Relaxed structures: Sr2CoAuN

In Sr2CoAuN, one Au atom in 6 was replaced by Fe, Ga or Ag. All runs used one cell of 30 atoms, in which the atoms and the lattice relaxed.

Sr2CoAuN (P4/mmm), relaxed in PBEsol:
{"group": "P4/mmm", "cell": {"a": 5.332, "c": 3.509}, "sites": [["Au", "1c", 0.5, 0.5, 0], ["Co", "1a", 0, 0, 0], ["N", "1b", 0, 0, 0.5], ["Sr", "2e", 0, 0.5, 0.5]]}

Fe substituting for Au in Sr2CoAuN (P4/mmm), 1 in 6, spin-polarized, relaxed in r2SCAN (doubtful):
{"group": "I4/mmm", "cell": {"a": 7.639, "c": 21.471}, "sites": [["Au", "2b", 0, 0, 0.5], ["Au", "4e", 0, 0, 0.1613], ["Au", "4e", 0, 0, 0.3324], ["Co", "4c", 0, 0.5, 0], ["Co", "8g", 0, 0.5, 0.1657], ["Fe", "2a", 0, 0, 0], ["N", "4d", 0, 0.5, 0.25], ["N", "8g", 0, 0.5, 0.0828], ["Sr", "8f", 0.25, 0.25, 0.25], ["Sr", "16m", 0.2475, 0.2475, 0.4161]]}

Fe substituting for Au in Sr2CoAuN (P4/mmm), 1 in 6, spin-polarized, relaxed in PBEsol:
{"group": "I4/mmm", "cell": {"a": 7.545, "c": 21.011}, "sites": [["Au", "2b", 0, 0, 0.5], ["Au", "4e", 0, 0, 0.1613], ["Au", "4e", 0, 0, 0.3329], ["Co", "4c", 0, 0.5, 0], ["Co", "8g", 0, 0.5, 0.1666], ["Fe", "2a", 0, 0, 0], ["N", "4d", 0, 0.5, 0.25], ["N", "8g", 0, 0.5, 0.0834], ["Sr", "8f", 0.25, 0.25, 0.25], ["Sr", "16m", 0.2486, 0.2486, 0.4168]]}

Ga substituting for Au in Sr2CoAuN (P4/mmm), 1 in 6, relaxed in r2SCAN:
{"group": "I4/mmm", "cell": {"a": 7.649, "c": 21.148}, "sites": [["Au", "2b", 0, 0, 0.5], ["Au", "4e", 0, 0, 0.1647], ["Au", "4e", 0, 0, 0.332], ["Co", "4c", 0, 0.5, 0], ["Co", "8g", 0, 0.5, 0.1667], ["Ga", "2a", 0, 0, 0], ["N", "4d", 0, 0.5, 0.25], ["N", "8g", 0, 0.5, 0.0838], ["Sr", "8f", 0.25, 0.25, 0.25], ["Sr", "16m", 0.2496, 0.2496, 0.4165]]}

Ga substituting for Au in Sr2CoAuN (P4/mmm), 1 in 6, relaxed in PBEsol:
{"group": "I4/mmm", "cell": {"a": 7.554, "c": 21.049}, "sites": [["Au", "2b", 0, 0, 0.5], ["Au", "4e", 0, 0, 0.1645], ["Au", "4e", 0, 0, 0.3319], ["Co", "4c", 0, 0.5, 0], ["Co", "8g", 0, 0.5, 0.1667], ["Ga", "2a", 0, 0, 0], ["N", "4d", 0, 0.5, 0.25], ["N", "8g", 0, 0.5, 0.0837], ["Sr", "8f", 0.25, 0.25, 0.25], ["Sr", "16m", 0.2488, 0.2488, 0.4163]]}

Ag substituting for Au in Sr2CoAuN (P4/mmm), 1 in 6, relaxed in r2SCAN:
{"group": "I4/mmm", "cell": {"a": 7.641, "c": 21.157}, "sites": [["Ag", "2a", 0, 0, 0], ["Au", "2b", 0, 0, 0.5], ["Au", "4e", 0, 0, 0.1648], ["Au", "4e", 0, 0, 0.3323], ["Co", "4c", 0, 0.5, 0], ["Co", "8g", 0, 0.5, 0.1667], ["N", "4d", 0, 0.5, 0.25], ["N", "8g", 0, 0.5, 0.0833], ["Sr", "8f", 0.25, 0.25, 0.25], ["Sr", "16m", 0.2482, 0.2482, 0.4162]]}

Ag substituting for Au in Sr2CoAuN (P4/mmm), 1 in 6, relaxed in PBEsol:
{"group": "I4/mmm", "cell": {"a": 7.548, "c": 21.058}, "sites": [["Ag", "2a", 0, 0, 0], ["Au", "2b", 0, 0, 0.5], ["Au", "4e", 0, 0, 0.1652], ["Au", "4e", 0, 0, 0.3323], ["Co", "4c", 0, 0.5, 0], ["Co", "8g", 0, 0.5, 0.1667], ["N", "4d", 0, 0.5, 0.25], ["N", "8g", 0, 0.5, 0.0833], ["Sr", "8f", 0.25, 0.25, 0.25], ["Sr", "16m", 0.2482, 0.2482, 0.4162]]}
